Relaxed structures: CrIrPd6

In CrIrPd6, every Ir atom was replaced by Ni, Cu or Au. Each began in the structure of CrIrPd6, and the atoms and the lattice relaxed within its symmetry.

CrNiPd6 (P4/mmm), spin-polarized, not the ground state, relaxed in HSE06 (doubtful):
{"group": "P4/mmm", "cell": {"a": 5.537, "c": 3.826}, "sites": [["Cr", "1a", 0, 0, 0], ["Ni", "1c", 0.5, 0.5, 0], ["Pd", "2f", 0, 0.5, 0], ["Pd", "4k", 0.2511, 0.2511, 0.5]]}

CrCuPd6 (P4/mmm), spin-polarized, not the ground state, relaxed in HSE06:
{"group": "P4/mmm", "cell": {"a": 5.504, "c": 3.861}, "sites": [["Cr", "1a", 0, 0, 0], ["Cu", "1c", 0.5, 0.5, 0], ["Pd", "2f", 0, 0.5, 0], ["Pd", "4k", 0.2506, 0.2506, 0.5]]}

CrAuPd6 (P4/mmm), spin-polarized, not the ground state, relaxed in HSE06:
{"group": "P4/mmm", "cell": {"a": 5.633, "c": 3.849}, "sites": [["Au", "1c", 0.5, 0.5, 0], ["Cr", "1a", 0, 0, 0], ["Pd", "2f", 0, 0.5, 0], ["Pd", "4k", 0.244, 0.244, 0.5]]}
